Relaxed structures: TiWN2

The amount of C in TiWN2 was varied, by putting it in place of one N atom in cells of 36, 16 and 8 atoms. In each cell the atoms and the lattice relaxed.

C substituting for N in TiWN2 (P-6m2), 5.56% C, relaxed in PBEsol (VASP):
{"group": "R3m", "cell": {"a": 8.548, "c": 16.72}, "sites": [["C", "3a", 0, 0, 0.47], ["N", "3a", 0, 0, 0.1365], ["N", "3a", 0, 0, 0.3077], ["N", "3a", 0, 0, 0.6418], ["N", "3a", 0, 0, 0.8032], ["N", "3a", 0, 0, 0.9745], ["N", "18c", 0, 0.334, 0.4698], ["N", "18c", 0.0003, 0.3328, 0.9745], ["Ti", "9b", 0.1105, 0.5553, 0.2223], ["Ti", "9b", 0.111, 0.2221, 0.2221], ["Ti", "9b", 0.1111, 0.5556, 0.5556], ["W", "9b", 0.1109, 0.2219, 0.3891], ["W", "9b", 0.111, 0.5555, 0.3888], ["W", "9b", 0.1111, 0.2221, 0.0556]]}

C substituting for N in TiWN2 (P-6m2), 12.5% C, relaxed in PBEsol (VASP):
{"group": "P3m1", "cell": {"a": 5.709, "c": 5.574}, "sites": [["C", "1b", "1/3", "2/3", 0.2568], ["N", "1b", "1/3", "2/3", 0.742], ["N", "3d", 0.3307, 0.1654, 0.7429], ["N", "3d", 0.3339, 0.167, 0.2578], ["Ti", "1a", 0, 0, 0.0001], ["Ti", "3d", 0.0001, 0.5, 0.0001], ["W", "1a", 0, 0, 0.5], ["W", "3d", 0.0007, 0.5003, 0.4995]]}

C substituting for N in TiWN2 (P-6m2), 25% C, relaxed in PBEsol (VASP):
8
Lattice="2.8658 0 0 -1.4329 2.4819 0 0 0 11.1387" pbc="T T T"
Ti 0 0 0.013
N 1.433 0.827 1.396
W 0 0 2.787
C 1.433 0.827 4.14
Ti 0 0 5.55
N 1.433 0.827 7.031
W 0 0 8.363
N 1.433 0.827 9.706
